Crystal record: Li2CoTiO4 (P1)

This crystal was modelled from Li2CoTiO4 (C2/m; itself made from LiCoO2 by substitution) by rearranging the Li and Co atoms into a pattern of space group P1.

PBE: plane-wave DFT (our DFT code), gave the structure
HSE06: hybrid DFT (our DFT code), at the PBE geometry
MACE-MPA-0: machine-learned potential, relaxed for itself

Computing times, on virtual CPUs of a shared Intel Xeon (Granite Rapids) server
Method | k-points | One run
PBE (our DFT code) | 6×6×6 | 1.8 min on 16 CPUs
HSE06 (our DFT code) | 3×3×3 | 56 min on 2 CPUs
MACE-MPA-0 | n/a | under 1 s on 1 CPU
One run is the wall time to compute the 16-atom cell from scratch, at fixed geometry with those k-points, plus any analysis of its bands, orbitals and charges, which differs between methods.

Bulk Li2CoTiO4 (P1 order) was computed with parallel spins. At its relaxed geometry under PBE, one antiparallel start ends about 35 meV per magnetic atom lower, so the moment, gap and stability given are not the ground state's.

The crystal is triclinic (P1). Its primitive cell in extended XYZ format, in Å:
16
Lattice="-4.8795 1.4934 0.026 -0.0197 5.9123 -0.019 0.91 -2.943 -5.0218" pbc="T T T"
Li -2.252 5.947 -1.141
Li -2.194 2.978 -1.195
Li -1.732 -1.475 -3.841
Li -0.042 4.44 -0.025
Co -1.855 1.461 -3.881
Co -3.967 0.066 -4.995
O -3.607 4.44 -0.683
O -3.615 1.554 -0.717
O -0.376 -0.003 -4.29
O -0.397 2.977 -4.307
O -3.151 0.02 -3.016
O -3.209 3.005 -3.085
O -0.74 4.436 -1.962
O -0.806 1.504 -1.991
Ti -4.403 4.407 -2.537
Ti 0.433 -0.055 -2.453

At 0 K, MACE-MPA-0 finds no imaginary vibration in a supercell of 32 atoms. In PBE another ordering, of space group C2/m, lies 19 meV/atom lower.

Band gap (eV): PBE gives 0.15, HSE06 gives 2.81
Formation energy (eV/atom): PBE gives −2.085
Spin moment per atom (μB): PBE gives 0.38, HSE06 gives 0.38
Volume per atom (Å³): PBE gives 9.05, MACE-MPA-0 gives 9.27

The PBE gap is so narrow that the bands may be crossed or inverted. In VASP, PBE converged to another spin state.